Relaxed structures: Mg2Pt3O8

Biaxial strain was applied to Mg2Pt3O8 in the (10-10) plane. Positive strain is tensile. Indices refer to the conventional cell of the ordered crystal (R-3m). The atoms and the rest of the lattice relaxed, so that the only stress is the imposed one.

Mg2Pt3O8 (R-3m), +1% biaxial strain in the (10-10) plane, relaxed in PBEsol (VASP):
{"group": "C2/m", "cell": {"a": 10.363, "b": 6.089, "c": 5.986, "beta": 125.27}, "sites": [["Mg", "4i", 0.1474, 0, 0.8538], ["O", "4i", 0.1004, 0.5, 0.4032], ["O", "4i", 0.1034, 0, 0.4419], ["O", "8j", 0.1696, 0.274, 0.1013], ["Pt", "2b", 0, 0.5, 0], ["Pt", "4f", 0.25, 0.25, 0.5]]}

Mg2Pt3O8 (R-3m), +2% biaxial strain in the (10-10) plane, relaxed in PBEsol (VASP):
{"group": "C2/m", "cell": {"a": 10.289, "b": 6.149, "c": 6.017, "beta": 124.91}, "sites": [["Mg", "4i", 0.1482, 0, 0.4421], ["O", "4i", 0.1024, 0.5, 0.8001], ["O", "4i", 0.104, 0, 0.7674], ["O", "8j", 0.1694, 0.2754, 0.2383], ["Pt", "2b", 0, 0.5, 0], ["Pt", "4e", 0.25, 0.25, 0]]}

Mg2Pt3O8 (R-3m), +3% biaxial strain in the (10-10) plane, relaxed in PBEsol (VASP):
{"group": "C2/m", "cell": {"a": 10.216, "b": 6.21, "c": 6.051, "beta": 124.57}, "sites": [["Mg", "4i", 0.1491, 0, 0.4436], ["O", "4i", 0.1042, 0.5, 0.8026], ["O", "4i", 0.1045, 0, 0.7701], ["O", "8j", 0.1692, 0.2769, 0.2385], ["Pt", "2b", 0, 0.5, 0], ["Pt", "4e", 0.25, 0.25, 0]]}

Mg2Pt3O8 (R-3m), +3% biaxial strain in the (10-10) plane, other dimensions held, relaxed in PBEsol (VASP):
{"group": "C2/m", "cell": {"a": 10.442, "b": 6.21, "c": 6.078, "beta": 124.94}, "sites": [["Mg", "4i", 0.1484, 0, 0.4438], ["O", "4i", 0.1045, 0.5, 0.8072], ["O", "4i", 0.1057, 0, 0.7692], ["O", "8j", 0.1692, 0.2771, 0.2358], ["Pt", "2b", 0, 0.5, 0], ["Pt", "4e", 0.25, 0.25, 0]]}
